Relaxed structures: Mg13Ag2

In Mg13Ag2, one Ag atom in 6 was replaced by Li, Au or Pb. All runs used one cell of 45 atoms, in which the atoms and the lattice relaxed.

Mg13Ag2 (P-1), relaxed in r2SCAN:
{"group": "P-1", "cell": {"a": 5.871, "b": 7.532, "c": 8.03, "alpha": 64.93, "beta": 82.8, "gamma": 84.11}, "sites": [["Ag", "2i", 0.059, 0.7672, 0.3798], ["Mg", "1a", 0, 0, 0], ["Mg", "2i", 0.1343, 0.4743, 0.7554], ["Mg", "2i", 0.1943, 0.2152, 0.18], ["Mg", "2i", 0.2579, 0.9328, 0.5844], ["Mg", "2i", 0.321, 0.6634, 0.9878], ["Mg", "2i", 0.3566, 0.4135, 0.4025], ["Mg", "2i", 0.4868, 0.1341, 0.7922]]}

Mg13Ag2 (P-1), relaxed in PBEsol:
{"group": "P-1", "cell": {"a": 5.87, "b": 7.497, "c": 8.046, "alpha": 64.71, "beta": 82.78, "gamma": 83.98}, "sites": [["Ag", "2i", 0.0582, 0.7701, 0.3778], ["Mg", "1a", 0, 0, 0], ["Mg", "2i", 0.1342, 0.4753, 0.7511], ["Mg", "2i", 0.1929, 0.2167, 0.1777], ["Mg", "2i", 0.258, 0.9332, 0.5821], ["Mg", "2i", 0.3193, 0.6634, 0.9858], ["Mg", "2i", 0.354, 0.4147, 0.402], ["Mg", "2i", 0.4875, 0.1345, 0.7917]]}

Mg13Ag2 (P-1), relaxed in HSE06:
{"group": "P-1", "cell": {"a": 5.922, "b": 7.55, "c": 8.094, "alpha": 64.86, "beta": 82.76, "gamma": 83.85}, "sites": [["Ag", "2i", 0.059, 0.767, 0.3796], ["Mg", "1a", 0, 0, 0], ["Mg", "2i", 0.1348, 0.4741, 0.7551], ["Mg", "2i", 0.1934, 0.2161, 0.1793], ["Mg", "2i", 0.259, 0.9325, 0.5837], ["Mg", "2i", 0.3206, 0.6635, 0.9869], ["Mg", "2i", 0.3573, 0.4135, 0.4021], ["Mg", "2i", 0.4868, 0.1339, 0.7924]]}

Li substituting for Ag in Mg13Ag2 (P-1), 1 in 6, relaxed in r2SCAN:
45
Lattice="-5.0655 7.519 0.3631 -5.2952 -4.3152 7.4623 7.2286 3.2125 6.9273" pbc="T T T"
Mg -0.908 1.845 3.083
Mg -2.915 4.408 3.148
Ag -4.397 6.992 3.092
Mg 2.236 1.395 4.148
Mg -1.611 -1.189 4.408
Ag 0.683 3.832 4.436
Mg -3.615 1.371 4.461
Mg -0.861 6.336 4.49
Ag -5.201 3.746 4.801
Mg 2.249 5.954 5.525
Mg 4.084 3.517 5.583
Mg -4.481 -1.509 5.678
Mg -3.687 5.993 5.765
Mg -1.809 3.559 5.883
Mg -0.211 1.012 5.974
Mg 0.641 8.497 6.017
Mg -7.696 3.573 6.202
Mg -6.078 1.024 6.264
Mg 3.769 8.161 7.112
Mg 1.4 3.202 7.163
Mg 2.157 10.717 7.293
Mg -1.041 -1.734 7.396
Mg -2.92 0.657 7.351
Mg -0.209 5.763 7.427
Mg -2.072 8.145 7.376
Mg -4.51 3.229 7.499
Mg -6.92 -1.77 7.638
Mg 2.918 5.397 8.518
Mg 4.548 2.869 8.572
Mg -3.768 -2.119 8.71
Mg -1.238 2.874 8.823
Mg -2.906 5.401 8.787
Mg 0.562 0.425 8.987
Mg 1.322 7.954 9.061
Mg -7.179 2.876 9.179
Mg -5.397 0.391 9.259
Ag 2.024 2.702 9.915
Mg -2.267 0.009 10.275
Li -3.78 2.564 10.278
Mg 0.457 5.062 10.317
Mg -1.522 7.632 10.361
Mg -5.376 5.043 10.623
Mg -0.268 2.025 11.597
Ag 1.264 -0.551 11.673
Mg -2.215 4.608 11.701

Li substituting for Ag in Mg13Ag2 (P-1), 1 in 6, relaxed in PBEsol:
45
Lattice="-5.0712 7.4739 0.3936 -5.2939 -4.2538 7.455 7.2336 3.2179 6.955" pbc="T T T"
Mg -0.91 1.853 3.113
Ag -4.405 6.983 3.109
Mg -2.94 4.406 3.174
Mg 2.229 1.403 4.148
Mg -1.59 -1.174 4.41
Mg -3.619 1.372 4.459
Ag 0.682 3.816 4.467
Mg -0.85 6.307 4.528
Ag -5.195 3.727 4.839
Mg 2.259 5.92 5.533
Mg -4.485 -1.474 5.649
Mg 4.106 3.504 5.601
Mg -3.696 5.975 5.772
Mg -1.81 3.561 5.903
Mg -0.208 1.025 6.005
Mg 0.664 8.45 6.072
Mg -7.696 3.581 6.222
Mg -6.072 1.04 6.287
Mg 1.414 3.205 7.174
Mg 3.763 8.135 7.156
Mg -1.034 -1.681 7.421
Mg -2.938 0.687 7.36
Mg -2.073 8.113 7.404
Mg 2.15 10.673 7.352
Mg -4.519 3.248 7.527
Mg -0.19 5.754 7.475
Mg -6.916 -1.72 7.65
Mg 2.904 5.404 8.548
Mg 4.54 2.889 8.61
Mg -3.786 -2.064 8.698
Mg -2.91 5.406 8.812
Mg -1.226 2.894 8.85
Mg 0.577 0.462 9.03
Mg 1.321 7.952 9.14
Mg -7.184 2.907 9.212
Mg -5.404 0.436 9.3
Ag 2.005 2.751 9.925
Mg -2.28 0.052 10.289
Li -3.782 2.601 10.291
Mg 0.458 5.09 10.375
Mg -1.54 7.645 10.408
Mg -5.371 5.062 10.679
Mg -0.25 2.046 11.621
Ag 1.284 -0.516 11.704
Mg -2.21 4.619 11.725

Li substituting for Ag in Mg13Ag2 (P-1), 1 in 6, relaxed in HSE06:
45
Lattice="-5.1079 7.5184 0.3948 -5.3477 -4.2914 7.5165 7.2908 3.2393 6.9967" pbc="T T T"
Mg -0.924 1.859 3.124
Ag -4.431 7.004 3.143
Mg -2.942 4.418 3.193
Mg 2.257 1.411 4.185
Mg -1.627 -1.176 4.444
Mg -3.643 1.38 4.502
Ag 0.684 3.849 4.492
Mg -0.868 6.357 4.552
Ag -5.247 3.76 4.869
Mg 4.126 3.533 5.643
Mg 2.276 5.97 5.582
Mg -4.521 -1.492 5.722
Mg -3.718 6.012 5.836
Mg -0.217 1.029 6.034
Mg -1.831 3.578 5.952
Mg 0.663 8.51 6.098
Mg -6.128 1.038 6.328
Mg -7.77 3.586 6.274
Mg 1.413 3.222 7.237
Mg 3.799 8.19 7.199
Mg -2.958 0.682 7.418
Mg 2.172 10.743 7.396
Mg -1.055 -1.707 7.463
Mg -0.205 5.785 7.518
Mg -2.086 8.166 7.462
Mg -4.556 3.253 7.592
Mg -6.983 -1.74 7.712
Mg 2.934 5.435 8.604
Mg 4.581 2.905 8.658
Mg -3.817 -2.085 8.777
Mg -1.257 2.903 8.913
Mg -2.938 5.431 8.886
Mg 0.563 0.456 9.067
Mg 1.328 7.99 9.173
Mg -7.242 2.912 9.274
Mg -5.45 0.431 9.351
Ag 2.033 2.739 10.011
Mg -2.294 0.047 10.365
Li -3.822 2.601 10.379
Mg 0.455 5.105 10.432
Mg -1.534 7.671 10.477
Mg -5.43 5.077 10.743
Mg -0.277 2.06 11.707
Ag 1.278 -0.517 11.774
Mg -2.232 4.632 11.811

Au substituting for Ag in Mg13Ag2 (P-1), 1 in 6, relaxed in r2SCAN:
45
Lattice="-5.0752 7.499 0.3673 -5.2687 -4.274 7.442 7.2242 3.1966 6.9425" pbc="T T T"
Mg -0.881 1.848 3.088
Mg -2.887 4.395 3.12
Ag -4.406 6.974 3.08
Mg 2.274 1.351 4.141
Mg -1.598 -1.182 4.393
Mg -3.596 1.381 4.42
Mg -0.778 6.311 4.446
Ag 0.707 3.691 4.556
Ag -5.162 3.735 4.827
Mg 2.164 6.001 5.417
Mg 4.008 3.56 5.602
Mg -4.44 -1.523 5.674
Mg -3.647 5.977 5.744
Mg -1.815 3.542 5.886
Mg -0.166 1.014 5.962
Mg 0.572 8.533 6.064
Mg -7.673 3.542 6.166
Mg -6.025 1.027 6.257
Mg 2.947 0.658 7.037
Mg 3.746 8.129 7.086
Mg -2.867 0.632 7.285
Mg 1.336 3.214 7.271
Mg -5.26 -4.264 7.441
Mg -0.247 5.784 7.434
Mg -4.473 3.196 7.555
Mg -6.851 -1.697 7.663
Mg -6.078 5.764 7.711
Mg 2.925 5.397 8.472
Mg 4.566 2.867 8.571
Mg -3.704 -2.076 8.712
Mg -2.952 5.409 8.782
Mg -1.356 2.867 8.89
Mg 0.523 0.441 9.009
Mg -7.176 2.878 9.147
Mg 1.332 7.922 9.087
Mg -5.274 0.484 9.308
Ag 2.072 2.665 9.951
Au -3.818 2.726 10.228
Mg -2.331 0.157 10.286
Mg 0.485 5.033 10.307
Mg -1.53 7.587 10.359
Mg -5.374 5.033 10.594
Mg -0.205 2.025 11.634
Mg -2.252 4.563 11.647
Ag 1.262 -0.568 11.672

Au substituting for Ag in Mg13Ag2 (P-1), 1 in 6, relaxed in PBEsol:
45
Lattice="-5.0718 7.4554 0.3891 -5.2708 -4.2308 7.4318 7.2321 3.2058 6.9602" pbc="T T T"
Mg -0.878 1.852 3.112
Mg -2.901 4.386 3.133
Ag -4.407 6.956 3.089
Mg 2.274 1.353 4.131
Mg -1.581 -1.171 4.395
Mg -3.598 1.379 4.408
Mg -0.761 6.284 4.474
Ag 0.716 3.676 4.579
Ag -5.153 3.711 4.853
Mg 2.168 5.977 5.417
Mg -4.447 -1.505 5.641
Mg 4.019 3.559 5.615
Mg -3.65 5.953 5.735
Mg -1.806 3.542 5.895
Mg -0.153 1.023 5.985
Mg 0.594 8.499 6.111
Mg -7.666 3.541 6.175
Mg -6.015 1.033 6.277
Mg 2.941 0.67 7.03
Mg 3.743 8.103 7.105
Mg -2.88 0.646 7.278
Mg 1.345 3.219 7.282
Mg -5.261 -4.221 7.432
Mg -0.99 -1.695 7.361
Mg -0.226 5.781 7.473
Mg -4.471 3.201 7.562
Mg -6.843 -1.665 7.672
Mg 2.922 5.399 8.482
Mg 4.567 2.879 8.593
Mg -3.717 -2.035 8.693
Mg -2.953 5.407 8.789
Mg -1.345 2.879 8.902
Mg 0.536 0.473 9.049
Mg -7.179 2.885 9.162
Mg 1.346 7.914 9.151
Mg -5.273 0.508 9.342
Ag 2.068 2.701 9.953
Au -3.811 2.748 10.229
Mg -2.338 0.186 10.288
Mg 0.494 5.046 10.349
Mg -1.538 7.586 10.388
Mg -5.365 5.042 10.634
Ag 1.271 -0.538 11.697
Mg -0.188 2.045 11.65
Mg -2.244 4.573 11.656

Au substituting for Ag in Mg13Ag2 (P-1), 1 in 6, relaxed in HSE06:
45
Lattice="-5.1119 7.5139 0.3931 -5.3131 -4.2639 7.4982 7.2718 3.2205 7.0035" pbc="T T T"
Mg -0.895 1.867 3.124
Ag -4.446 6.994 3.126
Mg -2.907 4.412 3.157
Mg 2.3 1.352 4.171
Mg -1.617 -1.177 4.429
Mg -3.618 1.391 4.457
Mg -0.783 6.33 4.496
Ag 0.721 3.701 4.608
Ag -5.2 3.753 4.884
Mg 2.172 6.029 5.469
Mg -4.472 -1.517 5.721
Mg 4.024 3.584 5.658
Mg -3.669 5.998 5.806
Mg -1.828 3.56 5.944
Mg -0.162 1.024 6.013
Mg 0.568 8.564 6.138
Mg -7.732 3.56 6.233
Mg -6.067 1.039 6.318
Mg 2.953 0.678 7.095
Mg 3.764 8.159 7.155
Mg -2.893 0.649 7.342
Mg 1.332 3.241 7.348
Mg -5.302 -4.252 7.497
Mg -0.255 5.82 7.518
Mg -4.507 3.218 7.631
Mg -6.9 -1.679 7.735
Mg -6.122 5.794 7.797
Mg 4.595 2.896 8.645
Mg 2.938 5.434 8.551
Mg -3.738 -2.053 8.784
Mg -2.987 5.447 8.872
Mg -1.38 2.898 8.974
Mg 0.512 0.469 9.092
Mg -7.237 2.905 9.234
Mg 1.333 7.96 9.186
Mg -5.318 0.511 9.398
Ag 2.081 2.694 10.043
Au -3.855 2.759 10.319
Mg -2.356 0.191 10.376
Mg 0.476 5.073 10.409
Mg -1.547 7.626 10.467
Mg -5.426 5.07 10.7
Mg -0.218 2.059 11.741
Ag 1.258 -0.539 11.771
Mg -2.275 4.595 11.751

Pb substituting for Ag in Mg13Ag2 (P-1), 1 in 6, relaxed in r2SCAN:
45
Lattice="-5.0053 7.6722 0.2654 -5.2922 -4.5366 7.4927 7.1738 3.2158 6.8355" pbc="T T T"
Mg -1.635 2.526 0.102
Mg -0.917 1.804 3.026
Ag -4.367 7.069 2.971
Mg -2.892 4.471 3.073
Mg 2.258 1.282 4.111
Mg -1.635 -1.249 4.409
Ag 0.74 3.695 4.391
Mg -0.854 6.324 4.415
Mg -3.622 1.355 4.46
Ag -5.204 3.802 4.594
Mg 4.023 3.497 5.469
Mg 2.227 5.966 5.464
Mg -4.464 -1.608 5.723
Mg -3.672 6.025 5.667
Mg -1.758 3.561 5.776
Mg -0.2 0.964 5.942
Mg 0.597 8.595 5.872
Mg -6.099 0.945 6.249
Mg -7.591 3.627 6.162
Mg 3.742 8.22 6.98
Mg 1.452 3.183 7.092
Mg 2.178 10.848 7.093
Mg -4.504 3.271 7.229
Mg -2.913 0.59 7.316
Mg -0.197 5.779 7.316
Mg -2.061 8.2 7.261
Mg -1.053 -1.804 7.39
Mg 4.483 2.83 8.466
Mg 2.904 5.429 8.451
Mg -3.729 -2.332 8.73
Mg -1.107 2.832 8.668
Mg -2.871 5.406 8.661
Mg 1.288 8.033 8.863
Mg 0.547 0.306 8.961
Mg -7.131 2.762 9.096
Mg -5.416 0.137 9.211
Ag 1.977 2.627 9.863
Pb -3.758 2.556 10.121
Mg -2.281 -0.147 10.229
Mg 0.43 5.035 10.194
Mg -1.505 7.66 10.235
Mg -5.382 5.109 10.51
Mg -0.298 1.927 11.516
Ag 1.204 -0.643 11.658
Mg -2.193 4.693 11.679

Pb substituting for Ag in Mg13Ag2 (P-1), 1 in 6, relaxed in PBEsol (doubtful: it relaxed to a cell whose proportions differ from the given one's by over 8%):
45
Lattice="-5.3338 7.3537 0.0932 -5.2369 -4.2433 7.19 7.8612 3.06 7.1294" pbc="T T T"
Mg -1.677 2.477 0.207
Ag -4.497 6.797 2.732
Mg -2.936 4.28 2.879
Mg -0.781 1.745 3.099
Mg 2.422 1.349 4.141
Mg -3.64 1.338 4.206
Mg -1.494 -1.135 4.34
Ag -5.29 3.667 4.325
Mg -0.826 6.176 4.455
Ag 0.809 3.656 4.623
Mg -4.483 -1.552 5.422
Mg -3.808 5.856 5.416
Mg 2.556 5.752 5.512
Mg 4.51 3.407 5.673
Mg -1.787 3.481 5.737
Mg -7.733 3.51 5.782
Mg 0.924 8.292 5.949
Mg -6.09 0.941 5.993
Mg -0.002 1.053 6.028
Mg -4.6 3.212 7.001
Mg -1.88 7.839 7.018
Mg -2.865 0.638 7.071
Mg 1.869 3.021 7.216
Mg 0.115 5.519 7.334
Mg -0.812 -1.607 7.401
Mg -3.609 -2.157 8.405
Mg -2.762 5.173 8.372
Mg 3.39 5.182 8.49
Mg 5.117 2.686 8.648
Mg -7.159 2.748 8.749
Mg -0.829 2.705 8.666
Mg 1.764 7.709 8.919
Mg -5.292 0.261 9.022
Mg 1.064 0.339 8.984
Pb -3.598 2.531 9.878
Ag 2.588 2.509 9.959
Mg -2.01 -0.07 10.055
Mg -1.189 7.306 10.052
Mg 0.945 4.803 10.229
Mg -5.293 4.956 10.314
Mg -1.806 4.494 11.427
Mg 0.232 1.885 11.545
Ag 1.804 -0.647 11.616
Mg -1.005 3.642 14.232
Mg -2.681 6.152 14.368

Pb substituting for Ag in Mg13Ag2 (P-1), 1 in 6, relaxed in HSE06:
45
Lattice="-5.0322 7.7166 0.2857 -5.3214 -4.5452 7.5405 7.1982 3.2416 6.8803" pbc="T T T"
Mg -1.649 2.534 0.102
Mg -0.94 1.827 3.05
Ag -4.409 7.121 3
Mg -2.913 4.517 3.097
Mg 2.282 1.267 4.135
Mg -1.649 -1.245 4.444
Ag 0.761 3.694 4.423
Mg -0.852 6.343 4.448
Mg -3.643 1.372 4.502
Ag -5.23 3.839 4.631
Mg 4.03 3.5 5.506
Mg 2.236 5.988 5.508
Mg -3.689 6.068 5.718
Mg -4.484 -1.599 5.774
Mg -1.77 3.587 5.81
Mg 0.591 8.63 5.92
Mg -0.2 0.976 5.985
Mg -7.623 3.671 6.226
Mg -6.135 0.964 6.307
Mg 3.737 8.265 7.03
Mg 1.46 3.209 7.149
Mg -4.531 3.312 7.288
Mg -2.079 8.256 7.332
Mg -1.059 -1.79 7.445
Mg -2.937 0.612 7.375
Mg -0.204 5.818 7.375
Mg 4.489 2.867 8.525
Mg 2.9 5.483 8.521
Mg -1.116 2.871 8.716
Mg -2.895 5.458 8.735
Mg -3.755 -2.332 8.792
Mg 1.265 8.097 8.935
Mg 0.536 0.327 9.023
Mg -7.168 2.791 9.17
Mg -5.45 0.152 9.28
Ag 1.962 2.662 9.944
Pb -3.768 2.591 10.198
Mg -2.294 -0.133 10.297
Mg 0.402 5.089 10.278
Mg -1.53 7.728 10.331
Mg -5.416 5.154 10.594
Mg -0.331 1.972 11.594
Ag 1.181 -0.599 11.734
Mg -2.223 4.763 11.777
Mg -3.147 6.368 14.685
